Computed properties of Hf4CO2N (P4/mmm)

Hf4CO2N was modelled from TiC (Fm-3m) by replacing 50% of the C by O in an ordered pattern, then making a 2 + 2 superlattice of C and N (001) planes, then replacing Ti by Hf.

Method
r2SCAN: meta-GGA DFT (VASP), gave the structure
MACE-MPA-0: machine-learned potential, relaxed for itself

Computing times, on virtual CPUs of a shared Intel Xeon server
Method | k-points | One run
r2SCAN (VASP) | 10×10×2 | not given
r2SCAN (GPAW) | 10×10×2 | 13 min on 8 CPUs
mTASK (VASP) | 10×10×2 | not given
MACE-MPA-0 | n/a | under 1 s on 1 CPU
One run is the wall time to compute the 16-atom cell from scratch, at fixed geometry with those k-points, plus any analysis of its bands, orbitals and charges, which differs between methods.

The formation energy's elemental references include diamond-cubic C. The density of states is a broadened average over interpolated bands, and can be 20% or more from the value at the Fermi level itself.

Properties
Property | r2SCAN | MACE-MPA-0
Formation energy (eV/atom) | −1.991 | −1.902
Volume per atom (Å³) | 11.68 | 11.87
Bulk modulus (GPa) | n/a | 256
Density of states within 0.4 eV of E_F (states/eV per atom) | 0.34 | n/a

It has no band gap in r2SCAN, and the states at the Fermi level are mainly Hf d.

Stability
At 0 K, MACE-MPA-0 finds it unstable, with imaginary vibration at the zone centre (down to 65i cm⁻¹).

Structure
The crystal is tetragonal (P4/mmm). Its primitive cell in fractional coordinates:
a, b, c = 3.212, 3.212, 18.115 Å; α, β, γ = 90°, 90°, 90°
N 0 0 0.1248
N 0 0 0.3752
C 0 0 0.6245
C 0 0 0.8755
O 0.5 0.5 0.0021
O 0.5 0.5 0.25
O 0.5 0.5 0.4979
O 0.5 0.5 0.75
Hf 0 0 0.0002
Hf 0 0 0.25
Hf 0 0 0.4998
Hf 0 0 0.75
Hf 0.5 0.5 0.127
Hf 0.5 0.5 0.373
Hf 0.5 0.5 0.6241
Hf 0.5 0.5 0.8759